Relaxed structures: Cd2HgSe2Te

Films of Cd2HgSe2Te with (010) faces were cut to different thicknesses. Each has the bulk's composition, and bare surfaces. Indices refer to the conventional cell of the ordered crystal (Cm). The in-plane lattice was held at the bulk's, and all atoms relaxed.

Cd2HgSe2Te (Cm), relaxed in r2SCAN+D3(BJ)-ATM:
{"group": "Cm", "cell": {"a": 14.675, "b": 4.437, "c": 6.239, "beta": 115.11}, "sites": [["Cd", "2a", 0.1657, 0.5, 0.6428], ["Cd", "2a", 0.3409, 0, 0.3547], ["Hg", "2a", 0.4943, 0.5, 0.0022], ["Se", "2a", 0.3339, 0.5, 0.5824], ["Se", "2a", 0.4973, 0, 0.2489], ["Te", "2a", 0.1679, 0, 0.9191]]}

The (010) surface of Cd2HgSe2Te (Cm), 4.4 Å film, relaxed in HSE06:
12
Lattice="13.3529 0.0002 0 -0.0049 6.2779 0 0 0 15.2063" pbc="T T F"
Te 4.458 1.797 6.079
Se 8.932 1.796 6.388
Se 13.322 1.804 6.359
Cd 2.165 2.936 7.193
Hg 6.718 2.949 7.204
Cd 11.13 2.844 7.329
Cd 4.451 5.983 7.877
Hg 0.039 6.088 8.003
Cd 8.839 6.075 8.014
Se 2.253 4.934 8.818
Se 6.643 4.942 8.847
Te 11.132 4.936 9.127

The (010) surface of Cd2HgSe2Te (Cm), 4.4 Å film, relaxed in PBEsol:
12
Lattice="13.2273 0.0001 0 -0.005 6.2213 0 0 0 15.2063" pbc="T T F"
Te 4.411 1.781 6.089
Se 13.197 1.794 6.34
Se 8.849 1.777 6.371
Cd 2.142 2.91 7.211
Hg 6.659 2.925 7.223
Cd 11.025 2.812 7.337
Cd 4.409 5.923 7.869
Hg 0.043 6.035 7.984
Cd 8.753 6.02 7.996
Se 2.233 4.888 8.835
Se 6.581 4.904 8.867
Te 11.022 4.892 9.118

The (010) surface of Cd2HgSe2Te (Cm), 4.4 Å film, relaxed in r2SCAN:
12
Lattice="13.3454 -0.0023 0 -0.0061 6.268 0 0 0 15.2063" pbc="T T F"
Te 4.453 1.793 6.07
Se 13.314 1.809 6.339
Se 8.929 1.792 6.381
Cd 2.163 2.926 7.203
Hg 6.71 2.943 7.221
Cd 11.125 2.83 7.34
Cd 4.45 5.966 7.867
Hg 0.034 6.078 7.985
Cd 8.833 6.059 8.004
Se 2.254 4.927 8.825
Se 6.638 4.944 8.867
Te 11.123 4.926 9.137

The (010) surface of Cd2HgSe2Te (Cm), 6.6 Å film, relaxed in HSE06:
18
Lattice="13.3529 0.0002 0 -0.0049 6.2779 0 0 0 17.4127" pbc="T T F"
Te 4.436 1.569 6.23
Se 0.031 1.611 6.343
Se 8.898 1.578 6.387
Cd 11.129 2.79 6.878
Cd 2.163 2.983 6.94
Hg 6.73 2.9 6.957
Cd 4.442 0.137 8.706
Cd 8.829 0.257 8.706
Hg 0.049 0.413 8.706
Se 2.187 4.917 8.706
Se 6.68 4.898 8.706
Te 11.153 4.896 8.706
Cd 11.129 2.79 10.534
Hg 6.73 2.9 10.456
Cd 2.163 2.983 10.473
Se 8.898 1.578 11.026
Se 0.031 1.611 11.07
Te 4.436 1.569 11.183

The (010) surface of Cd2HgSe2Te (Cm), 6.6 Å film, relaxed in PBEsol:
18
Lattice="13.2273 0.0001 0 -0.005 6.2213 0 0 0 17.4127" pbc="T T F"
Te 4.39 1.546 6.246
Se 0.032 1.587 6.336
Se 8.818 1.55 6.39
Cd 11.028 2.746 6.936
Cd 2.139 2.94 6.995
Hg 6.67 2.865 7.009
Cd 4.394 0.158 8.706
Cd 8.748 0.278 8.706
Hg 0.05 0.442 8.706
Se 2.159 4.894 8.706
Se 6.614 4.883 8.706
Te 11.049 4.87 8.706
Cd 2.139 2.94 10.418
Hg 6.67 2.865 10.404
Cd 11.028 2.746 10.477
Se 8.818 1.55 11.022
Se 0.032 1.587 11.077
Te 4.39 1.546 11.167

The (010) surface of Cd2HgSe2Te (Cm), 6.6 Å film, relaxed in r2SCAN:
18
Lattice="13.3454 -0.0023 0 -0.0061 6.268 0 0 0 17.4127" pbc="T T F"
Te 4.427 1.554 6.224
Se 0.033 1.609 6.317
Se 8.899 1.562 6.382
Cd 11.124 2.771 6.901
Hg 6.724 2.877 6.983
Cd 2.163 2.972 6.962
Cd 4.431 0.141 8.706
Cd 8.828 0.26 8.706
Hg 0.047 0.479 8.706
Se 2.174 4.919 8.706
Se 6.673 4.906 8.706
Te 11.158 4.895 8.706
Hg 6.724 2.877 10.43
Cd 11.124 2.771 10.512
Cd 2.163 2.972 10.451
Se 8.899 1.562 11.031
Se 0.033 1.609 11.096
Te 4.427 1.554 11.188

The (010) surface of Cd2HgSe2Te (Cm), 8.8 Å film, relaxed in HSE06:
24
Lattice="13.3529 0.0002 0 -0.0049 6.2779 0 0 0 19.619" pbc="T T F"
Te 4.465 1.63 6.12
Se 8.882 1.614 6.348
Se 0.021 1.655 6.305
Cd 11.116 2.737 7.023
Cd 2.182 2.893 7.076
Hg 6.725 2.904 7.088
Cd 4.482 0.006 8.411
Hg 0.056 0.113 8.411
Cd 8.792 0.179 8.537
Se 2.227 4.848 8.794
Se 6.685 4.842 8.834
Te 11.108 4.83 8.841
Se 0.011 1.703 10.785
Te 4.434 1.691 10.778
Se 8.906 1.709 10.825
Cd 2.113 3.318 11.082
Cd 11.156 3.145 11.208
Hg 6.73 3.252 11.208
Hg 0.046 6.043 12.531
Cd 8.856 6.032 12.543
Cd 4.437 5.876 12.596
Se 2.203 4.753 13.271
Se 6.695 4.794 13.314
Te 11.139 4.769 13.499

The (010) surface of Cd2HgSe2Te (Cm), 8.8 Å film, relaxed in PBEsol:
24
Lattice="13.2273 0.0001 0 -0.005 6.2213 0 0 0 19.619" pbc="T T F"
Te 4.413 1.611 6.15
Se 0.023 1.638 6.315
Se 8.807 1.59 6.356
Cd 11.018 2.696 7.087
Cd 2.155 2.848 7.149
Hg 6.667 2.856 7.141
Cd 4.435 0.013 8.425
Hg 0.056 0.138 8.441
Cd 8.712 0.189 8.543
Se 2.206 4.814 8.826
Se 6.622 4.81 8.854
Te 10.999 4.793 8.864
Se 0.011 1.699 10.765
Te 4.387 1.683 10.755
Se 8.822 1.703 10.793
Cd 2.096 3.3 11.076
Cd 11.046 3.123 11.194
Hg 6.667 3.248 11.178
Cd 4.402 5.806 12.532
Hg 0.051 5.967 12.478
Cd 8.766 5.959 12.47
Se 2.191 4.701 13.263
Se 6.634 4.749 13.304
Te 11.024 4.721 13.469

The (010) surface of Cd2HgSe2Te (Cm), 8.8 Å film, relaxed in r2SCAN:
24
Lattice="13.3454 -0.0023 0 -0.0061 6.268 0 0 0 19.619" pbc="T T F"
Te 4.46 1.626 6.109
Se 8.881 1.61 6.337
Se 0.023 1.669 6.284
Cd 11.111 2.714 7.057
Cd 2.185 2.872 7.113
Hg 6.719 2.888 7.122
Cd 4.484 0.006 8.398
Hg 0.053 0.108 8.379
Cd 8.779 0.187 8.528
Se 2.231 4.846 8.809
Se 6.68 4.844 8.857
Te 11.093 4.825 8.855
Se 0.01 1.711 10.762
Te 4.423 1.692 10.764
Se 8.906 1.711 10.81
Cd 2.104 3.322 11.091
Cd 11.154 3.139 11.221
Hg 6.723 3.241 11.24
Hg 0.043 6.023 12.497
Cd 8.854 6.004 12.506
Cd 4.435 5.849 12.562
Se 2.205 4.745 13.282
Se 6.693 4.802 13.335
Te 11.129 4.759 13.51

The (010) surface of Cd2HgSe2Te (Cm), 11.0 Å film, relaxed in HSE06:
30
Lattice="13.3529 0.0002 0 -0.0049 6.2779 0 0 0 21.8253" pbc="T T F"
Te 4.451 1.569 6.151
Se 0.041 1.567 6.327
Se 8.883 1.532 6.373
Cd 11.131 2.689 6.912
Hg 6.732 2.848 7.02
Cd 2.17 2.883 7.022
Cd 4.458 0.028 8.516
Hg 0.059 0.212 8.591
Cd 8.814 0.188 8.647
Se 2.214 4.845 8.728
Se 6.685 4.839 8.728
Te 11.125 4.823 8.679
Te 4.422 1.61 10.913
Se 0.04 1.651 10.913
Se 8.885 1.653 10.913
Cd 11.144 3.096 10.913
Cd 2.139 3.318 10.913
Hg 6.702 3.256 10.913
Se 2.214 4.845 13.098
Se 6.685 4.839 13.097
Te 11.125 4.823 13.147
Hg 0.059 0.212 13.235
Cd 8.814 0.188 13.179
Cd 4.458 0.028 13.31
Hg 6.732 2.848 14.806
Cd 2.17 2.883 14.803
Cd 11.131 2.689 14.914
Se 8.883 1.532 15.452
Se 0.041 1.567 15.498
Te 4.451 1.569 15.675

The (010) surface of Cd2HgSe2Te (Cm), 11.0 Å film, relaxed in PBEsol:
30
Lattice="13.2273 0.0001 0 -0.005 6.2213 0 0 0 21.8253" pbc="T T F"
Te 4.405 1.549 6.191
Se 0.043 1.545 6.342
Se 8.804 1.504 6.398
Cd 11.031 2.642 6.99
Cd 2.146 2.836 7.101
Hg 6.673 2.811 7.091
Cd 4.413 0.038 8.537
Hg 0.058 0.226 8.612
Cd 8.731 0.199 8.668
Te 11.016 4.787 8.705
Se 2.192 4.812 8.757
Se 6.62 4.813 8.758
Se 0.04 1.644 10.913
Te 4.373 1.591 10.913
Se 8.804 1.639 10.913
Cd 11.039 3.073 10.913
Hg 6.638 3.226 10.913
Cd 2.122 3.292 10.913
Se 2.192 4.812 13.069
Se 6.62 4.813 13.068
Te 11.016 4.787 13.12
Hg 0.058 0.226 13.214
Cd 8.731 0.199 13.157
Cd 4.413 0.038 13.288
Cd 2.146 2.836 14.725
Hg 6.673 2.811 14.734
Cd 11.031 2.642 14.836
Se 8.804 1.504 15.427
Se 0.043 1.545 15.484
Te 4.405 1.549 15.635

The (010) surface of Cd2HgSe2Te (Cm), 11.0 Å film, relaxed in r2SCAN:
30
Lattice="13.3454 -0.0023 0 -0.0061 6.268 0 0 0 21.8253" pbc="T T F"
Te 4.446 1.558 6.143
Se 0.045 1.564 6.302
Se 8.881 1.518 6.367
Cd 11.128 2.66 6.934
Hg 6.726 2.83 7.049
Cd 2.17 2.861 7.049
Cd 4.454 0.031 8.51
Hg 0.055 0.234 8.584
Cd 8.81 0.196 8.649
Se 2.212 4.842 8.728
Se 6.68 4.845 8.735
Te 11.117 4.815 8.676
Te 4.407 1.603 10.913
Se 0.042 1.66 10.913
Se 8.885 1.65 10.913
Cd 11.139 3.096 10.913
Hg 6.689 3.244 10.913
Cd 2.137 3.327 10.913
Se 2.212 4.842 13.097
Se 6.68 4.845 13.09
Te 11.117 4.815 13.15
Hg 0.055 0.234 13.242
Cd 8.81 0.196 13.176
Cd 4.454 0.031 13.315
Hg 6.726 2.83 14.776
Cd 2.17 2.861 14.776
Cd 11.128 2.66 14.892
Se 8.881 1.518 15.458
Se 0.045 1.564 15.523
Te 4.446 1.558 15.682

The (010) surface of Cd2HgSe2Te (Cm), 11.0 Å film, relaxed in r2SCAN+D3(BJ)-ATM:
30
Lattice="13.2888 -0.0001 0 -0.0051 6.2384 0 0 0 21.8253" pbc="T T F"
Te 4.43 1.547 6.147
Se 0.046 1.549 6.303
Se 8.841 1.505 6.37
Cd 11.081 2.648 6.944
Cd 2.162 2.848 7.06
Hg 6.699 2.822 7.065
Cd 4.434 0.035 8.516
Hg 0.055 0.239 8.59
Cd 8.774 0.199 8.656
Se 2.202 4.821 8.736
Se 6.652 4.827 8.747
Te 11.072 4.794 8.685
Te 4.386 1.593 10.913
Se 8.848 1.644 10.913
Se 0.044 1.65 10.913
Cd 11.093 3.082 10.913
Hg 6.659 3.228 10.913
Cd 2.129 3.314 10.913
Se 2.202 4.821 13.089
Se 6.652 4.827 13.078
Te 11.072 4.794 13.14
Hg 0.055 0.239 13.235
Cd 8.774 0.199 13.169
Cd 4.434 0.035 13.31
Cd 2.162 2.848 14.766
Hg 6.699 2.822 14.761
Cd 11.081 2.648 14.881
Se 0.046 1.549 15.522
Se 8.841 1.505 15.455
Te 4.43 1.547 15.679
